Relaxed structures: Sn2SeTe

In Sn2SeTe, one Sn atom in 14 was replaced by In or Bi. All runs used one cell of 28 atoms, in which the atoms and the lattice relaxed.

Sn2SeTe (R-3m), relaxed in LDA (VASP):
{"group": "R-3m", "cell": {"a": 4.303, "c": 20.963}, "sites": [["Se", "3b", 0, 0, 0.5], ["Sn", "6c", 0, 0, 0.2442], ["Te", "3a", 0, 0, 0]]}

Sn2SeTe (R-3m), relaxed in PBE (SIESTA):
{"group": "R-3m", "cell": {"a": 4.444, "c": 21.672}, "sites": [["Se", "3b", 0, 0, 0.5], ["Sn", "6c", 0, 0, 0.2448], ["Te", "3a", 0, 0, 0]]}

In substituting for Sn in Sn2SeTe (R-3m), 1 in 14, relaxed in PBEsol (GPAW):
{"group": "R3", "cell": {"a": 11.446, "c": 20.973}, "sites": [["In", "3a", 0, 0, 0.2436], ["Se", "3a", 0, 0, 0.5003], ["Se", "9b", 0.0479, 0.8105, 0.167], ["Se", "9b", 0.142, 0.4278, 0.4998], ["Sn", "3a", 0, 0, 0.7556], ["Sn", "9b", 0.0465, 0.8087, 0.4222], ["Sn", "9b", 0.049, 0.8102, 0.9114], ["Sn", "9b", 0.1412, 0.4288, 0.7555], ["Sn", "9b", 0.1437, 0.428, 0.244], ["Te", "3a", 0, 0, 0.9999], ["Te", "9b", 0.0476, 0.8091, 0.667], ["Te", "9b", 0.1426, 0.4287, 0]]}

In substituting for Sn in Sn2SeTe (R-3m), 1 in 14, relaxed in LDA (VASP):
{"group": "R3", "cell": {"a": 11.385, "c": 20.864}, "sites": [["In", "3a", 0, 0, 0.7562], ["Se", "3a", 0, 0, 0.4999], ["Se", "9b", 0.0477, 0.239, 0.1669], ["Se", "9b", 0.1442, 0.7145, 0.4998], ["Sn", "3a", 0, 0, 0.2445], ["Sn", "9b", 0.0457, 0.2379, 0.9108], ["Sn", "9b", 0.0489, 0.2387, 0.4228], ["Sn", "9b", 0.1419, 0.7129, 0.2441], ["Sn", "9b", 0.1438, 0.7159, 0.7554], ["Te", "3a", 0, 0, 0.0003], ["Te", "9b", 0.0471, 0.2378, 0.6668], ["Te", "9b", 0.1425, 0.7143, 0.9998]]}

In substituting for Sn in Sn2SeTe (R-3m), 1 in 14, relaxed in PBE (SIESTA):
{"group": "R3", "cell": {"a": 11.755, "c": 21.598}, "sites": [["In", "3a", 0, 0, 0.756], ["Se", "3a", 0, 0, 0.4993], ["Se", "9b", 0.0472, 0.2389, 0.1666], ["Se", "9b", 0.143, 0.7156, 0.4996], ["Sn", "3a", 0, 0, 0.2453], ["Sn", "9b", 0.0452, 0.238, 0.912], ["Sn", "9b", 0.0489, 0.2382, 0.4224], ["Sn", "9b", 0.1412, 0.7126, 0.2452], ["Sn", "9b", 0.144, 0.7158, 0.7551], ["Te", "3a", 0, 0, 0], ["Te", "9b", 0.0478, 0.2391, 0.6663], ["Te", "9b", 0.1419, 0.714, 0.9994]]}

Bi substituting for Sn in Sn2SeTe (R-3m), 1 in 14, relaxed in PBEsol (GPAW):
{"group": "R3", "cell": {"a": 11.545, "c": 20.789}, "sites": [["Bi", "3a", 0, 0, 0.2458], ["Se", "3a", 0, 0, 0.4993], ["Se", "9b", 0.0468, 0.8084, 0.1664], ["Se", "9b", 0.1422, 0.4277, 0.4993], ["Sn", "3a", 0, 0, 0.756], ["Sn", "9b", 0.0453, 0.8094, 0.911], ["Sn", "9b", 0.0503, 0.8113, 0.4225], ["Sn", "9b", 0.1433, 0.4307, 0.244], ["Sn", "9b", 0.1458, 0.4285, 0.7571], ["Te", "3a", 0, 0, 0], ["Te", "9b", 0.0476, 0.8094, 0.6664], ["Te", "9b", 0.1413, 0.4267, 0.9996]]}

Bi substituting for Sn in Sn2SeTe (R-3m), 1 in 14, relaxed in LDA (VASP):
{"group": "R3", "cell": {"a": 11.482, "c": 20.679}, "sites": [["Bi", "3a", 0, 0, 0.7546], ["Se", "3a", 0, 0, 0.5006], ["Se", "9b", 0.0477, 0.2389, 0.1673], ["Se", "9b", 0.1414, 0.7139, 0.5003], ["Sn", "3a", 0, 0, 0.2438], ["Sn", "9b", 0.0462, 0.236, 0.423], ["Sn", "9b", 0.0503, 0.2382, 0.9095], ["Sn", "9b", 0.1428, 0.712, 0.7559], ["Sn", "9b", 0.1444, 0.7169, 0.244], ["Te", "3a", 0, 0, 0.9999], ["Te", "9b", 0.0482, 0.2404, 0.6669], ["Te", "9b", 0.1426, 0.7142, 0.0002]]}

Bi substituting for Sn in Sn2SeTe (R-3m), 1 in 14, relaxed in PBE (SIESTA):
{"group": "R3", "cell": {"a": 11.846, "c": 21.457}, "sites": [["Bi", "3a", 0, 0, 0.7521], ["Se", "3a", 0, 0, 0.502], ["Se", "9b", 0.0478, 0.2387, 0.1686], ["Se", "9b", 0.1433, 0.7128, 0.5013], ["Sn", "3a", 0, 0, 0.2437], ["Sn", "9b", 0.046, 0.2359, 0.421], ["Sn", "9b", 0.0508, 0.2379, 0.9091], ["Sn", "9b", 0.1424, 0.7117, 0.754], ["Sn", "9b", 0.1449, 0.7177, 0.2436], ["Te", "3a", 0, 0, 0.0012], ["Te", "9b", 0.0474, 0.2387, 0.6682], ["Te", "9b", 0.1427, 0.7143, 0.0013]]}
